Computed properties of V3WC4 (Pm-3m)

This crystal was derived from TaC (Fm-3m) by replacing Ta by Nb, then replacing 25% of the Nb by W in an ordered pattern, then replacing Nb by V.

Structure relaxed by PBEsol in the program Quantum ESPRESSO. Relaxed separately: the machine-learned potential MACE-MPA-0.

Computing times, on virtual CPUs of a shared server
Method | k-points | One run
PBEsol (Quantum ESPRESSO) | 8×8×8 | 65 s on 2 CPUs
MACE-MPA-0 | n/a | under 1 s on 1 CPU
One run is the wall time to compute the 8-atom cell from scratch, at fixed geometry with those k-points, plus any analysis of its bands, orbitals and charges, which differs between methods.

The density of states is a broadened average over interpolated bands, and can be 20% or more from the value at the Fermi level itself. The formation energy's elemental references include diamond-cubic C.

The crystal is cubic (Pm-3m). Its primitive cell in POSCAR format:
V3WC4
1.0
4.1877 0 0
0 4.1877 0
0 0 4.1877
C W V
4 1 3
Direct
0.5 0.5 0.5
0 0.5 0
0 0 0.5
0.5 0 0
0 0 0
0.5 0 0.5
0.5 0.5 0
0 0.5 0.5

Formation energy (eV/atom): PBEsol gives −0.377, MACE-MPA-0 gives −0.310
Volume per atom (Å³): PBEsol gives 9.18, MACE-MPA-0 gives 9.40
Bulk modulus (GPa): MACE-MPA-0 gives 360
Density of states at E_F (states/eV per atom): PBEsol gives 0.53

It has no band gap in PBEsol, and the states at the Fermi level are mainly V d.

At 0 K, MACE-MPA-0 finds no imaginary vibration in a supercell of 64 atoms.